Y3IrZn2Al3 (P-62m)

Y3IrZn2Al3 was modelled from Y3IrPd2Al3 (P-62m) by replacing Pd by Zn.

Method
The geometry is from r2SCAN (our DFT code, 500 eV cutoff) under symmetry constraints. Values from PBEsol (our DFT code) follow a separate relaxation.

Computing times, on virtual CPUs of a shared AMD EPYC server
Method | k-points | One run
r2SCAN (our DFT code) | 6×6×8 | 70 s on 1 CPU
PBEsol (our DFT code) | 6×6×8 | 34 s on 1 CPU
TM (VASP) | 6×6×8 | not given
SCAN (VASP) | 6×6×8 | not given
HSE06 (our DFT code) | 6×6×8 | 78 s on 6 CPUs
One run is the wall time to compute the 9-atom cell from scratch, at fixed geometry with those k-points, plus any analysis of its bands, orbitals and charges, which differs between methods.

The resistivity is only the part that phonons cause in a perfect, ordered crystal, by the Boltzmann equation with harmonic phonons and no thermal expansion. In tests, half of 74 compounds measured 1.1 to 2 times r2SCAN's value, or 1.2 to 2.1 times PBEsol's, in part from their defects. A quarter measured more, carbides often several times as much, and a few about a third less than was computed. Spin-orbit coupling is left out, and can matter with Ir: in tests with Ta, W, Re, Ir and Pt, leaving it out put the resistivity 4 to 36% low. With a mean free path under about 3 nm a real metal's resistivity begins to saturate. That is left out, and may be why PBEsol puts titanium's and vanadium's about 25% high. Vanadium's is 60% high in r2SCAN, which makes its coupling too strong. The mean over directions is the inverse of the mean conductivity, and is near a polycrystal's value.

Properties
Method | Formation energy (eV/atom) | Volume per atom (Å³) | Resistivity from phonons at 300 K (mean over directions), in μΩ cm | Bulk modulus (GPa)
r2SCAN | −0.699 | 20.02 | 56.2 | n/a
PBEsol | −0.633 | 19.47 | 64.7 | 84

It has no band gap in r2SCAN. It has none in HSE06 either.

Stability
At 0 K, r2SCAN finds no imaginary vibration in a supercell of 108 atoms.

Structure
data_Y3IrZn2Al3
_symmetry_space_group_name_H-M 'P-62m'
_symmetry_Int_Tables_number 189
_cell_length_a 7.042
_cell_length_b 7.042
_cell_length_c 4.195
_cell_angle_alpha 90
_cell_angle_beta 90
_cell_angle_gamma 120
loop_
_atom_site_label
_atom_site_fract_x
_atom_site_fract_y
_atom_site_fract_z
Al1 0 0.2282 0.5
Y1 0 0.5886 0
Zn1 0.3333 0.6667 0.5
Ir1 0 0 0